Relaxed structures: TiGa2

A uniaxial stress strained TiGa2 along [010]. Positive strain is tensile. The atoms and the rest of the lattice relaxed, so that the only stress is the imposed one.

TiGa2 (Cmmm), relaxed in r2SCAN (VASP):
{"group": "Cmmm", "cell": {"a": 3.855, "b": 12.141, "c": 3.957}, "sites": [["Ga", "2a", 0, 0, 0], ["Ga", "2c", 0, 0.5, 0.5], ["Ga", "4j", 0, 0.1774, 0.5], ["Ti", "4i", 0, 0.3479, 0]]}

TiGa2 (Cmmm), relaxed in PBEsol (VASP):
{"group": "Cmmm", "cell": {"a": 3.833, "b": 12.084, "c": 3.927}, "sites": [["Ga", "2a", 0, 0, 0], ["Ga", "2c", 0, 0.5, 0.5], ["Ga", "4j", 0, 0.1771, 0.5], ["Ti", "4i", 0, 0.3479, 0]]}

TiGa2 (Cmmm), -2.4% uniaxial strain along [010], relaxed in r2SCAN (VASP):
{"group": "Cmmm", "cell": {"a": 3.874, "b": 11.849, "c": 3.986}, "sites": [["Ga", "2a", 0, 0, 0], ["Ga", "2c", 0, 0.5, 0.5], ["Ga", "4j", 0, 0.1766, 0.5], ["Ti", "4i", 0, 0.347, 0]]}

TiGa2 (Cmmm), -2.4% uniaxial strain along [010], relaxed in PBEsol (VASP):
{"group": "Cmmm", "cell": {"a": 3.851, "b": 11.794, "c": 3.956}, "sites": [["Ga", "2a", 0, 0, 0], ["Ga", "2c", 0, 0.5, 0.5], ["Ga", "4j", 0, 0.1763, 0.5], ["Ti", "4i", 0, 0.3471, 0]]}

TiGa2 (Cmmm), -1.2% uniaxial strain along [010], relaxed in r2SCAN (VASP):
{"group": "Cmmm", "cell": {"a": 3.864, "b": 11.995, "c": 3.971}, "sites": [["Ga", "2a", 0, 0, 0], ["Ga", "2c", 0, 0.5, 0.5], ["Ga", "4j", 0, 0.1771, 0.5], ["Ti", "4i", 0, 0.3475, 0]]}

TiGa2 (Cmmm), -1.2% uniaxial strain along [010], relaxed in PBEsol (VASP):
{"group": "Cmmm", "cell": {"a": 3.842, "b": 11.939, "c": 3.941}, "sites": [["Ga", "2a", 0, 0, 0], ["Ga", "2c", 0, 0.5, 0.5], ["Ga", "4j", 0, 0.1767, 0.5], ["Ti", "4i", 0, 0.3475, 0]]}

TiGa2 (Cmmm), +1.2% uniaxial strain along [010], relaxed in r2SCAN (VASP):
{"group": "Cmmm", "cell": {"a": 3.846, "b": 12.286, "c": 3.944}, "sites": [["Ga", "2a", 0, 0, 0], ["Ga", "2c", 0, 0.5, 0.5], ["Ga", "4j", 0, 0.1778, 0.5], ["Ti", "4i", 0, 0.3484, 0]]}

TiGa2 (Cmmm), +1.2% uniaxial strain along [010], relaxed in PBEsol (VASP):
{"group": "Cmmm", "cell": {"a": 3.824, "b": 12.229, "c": 3.914}, "sites": [["Ga", "2a", 0, 0, 0], ["Ga", "2c", 0, 0.5, 0.5], ["Ga", "4j", 0, 0.1775, 0.5], ["Ti", "4i", 0, 0.3483, 0]]}

TiGa2 (Cmmm), +2.4% uniaxial strain along [010], relaxed in r2SCAN (VASP):
{"group": "Cmmm", "cell": {"a": 3.836, "b": 12.432, "c": 3.932}, "sites": [["Ga", "2a", 0, 0, 0], ["Ga", "2c", 0, 0.5, 0.5], ["Ga", "4j", 0, 0.1782, 0.5], ["Ti", "4i", 0, 0.3488, 0]]}

TiGa2 (Cmmm), +2.4% uniaxial strain along [010], relaxed in PBEsol (VASP):
{"group": "Cmmm", "cell": {"a": 3.816, "b": 12.374, "c": 3.901}, "sites": [["Ga", "2a", 0, 0, 0], ["Ga", "2c", 0, 0.5, 0.5], ["Ga", "4j", 0, 0.1779, 0.5], ["Ti", "4i", 0, 0.3487, 0]]}

TiGa2 (Cmmm), +2.4% uniaxial strain along [010], other dimensions held, relaxed in r2SCAN (VASP):
{"group": "Cmmm", "cell": {"a": 3.855, "b": 12.432, "c": 3.957}, "sites": [["Ga", "2a", 0, 0, 0], ["Ga", "2c", 0, 0.5, 0.5], ["Ga", "4j", 0, 0.1783, 0.5], ["Ti", "4i", 0, 0.3488, 0]]}

TiGa2 (Cmmm), +2.4% uniaxial strain along [010], other dimensions held, relaxed in PBEsol (VASP):
{"group": "Cmmm", "cell": {"a": 3.832, "b": 12.374, "c": 3.927}, "sites": [["Ga", "2a", 0, 0, 0], ["Ga", "2c", 0, 0.5, 0.5], ["Ga", "4j", 0, 0.178, 0.5], ["Ti", "4i", 0, 0.3487, 0]]}
